Crystal record: Hf3SnS4Se2Te2 (Cm)

Hf3SnS4Se2Te2 was derived from Hf2S2SeTe (Pm; itself made from HfSSe by substitution) by replacing 25% of the Hf by Sn in an ordered pattern.

How was it computed?
We optimised the atoms and lattice with plane-wave r2SCAN+D3(BJ) in VASP, keeping the symmetry. For comparison we relaxed it with rev-vdW-DF2 (VASP).

Computing times, on virtual CPUs of a shared Intel Xeon server
Method | k-points | One run
r2SCAN+D3(BJ) (VASP) | 5×5×5 | not given
r2SCAN+D3(BJ) (GPAW) | 5×5×5 | 5.9 min on 8 CPUs
rev-vdW-DF2 (VASP) | 5×5×5 | not given
One run is the wall time to compute the 12-atom cell from scratch, at fixed geometry with those k-points, plus any analysis of its bands, orbitals and charges, which differs between methods.

The formation energy's elemental references include the S8 molecule. The density of states is a broadened average over interpolated bands, and can be 20% or more from the value at the Fermi level itself.

Where are the atoms?
data_Hf3SnS4Se2Te2
_symmetry_space_group_name_H-M 'Cm'
_symmetry_Int_Tables_number 8
_cell_length_a 12.606
_cell_length_b 7.498
_cell_length_c 9.054
_cell_angle_alpha 90
_cell_angle_beta 133.66
_cell_angle_gamma 90
loop_
_atom_site_label
_atom_site_fract_x
_atom_site_fract_y
_atom_site_fract_z
S1 0.2204 0.2465 0.1678
S2 0.9711 0 0.6769
S3 0.46 0 0.6667
Se1 0.276 0.2665 0.8168
Te1 0.5672 0 0.3534
Te2 0.0474 0 0.3285
Sn1 0.2637 0 0.9979
Hf1 0.7319 0 0.9982
Hf2 0.4829 0.253 0.5047

What is known of its stability?
Its r2SCAN+D3(BJ) energy of mixing from Hf2S2SeTe and Sn2S2SeTe in the Pm structure is +28 meV/atom.

What does the calculation predict?
Method | Formation energy (eV/atom) | Volume per atom (Å³) | Density of states within 0.4 eV of E_F (states/eV per atom)
r2SCAN+D3(BJ) | −1.244 | 25.80 | 0.16
rev-vdW-DF2 | −1.105 | 25.76 | 0.22

It has no band gap in r2SCAN+D3(BJ).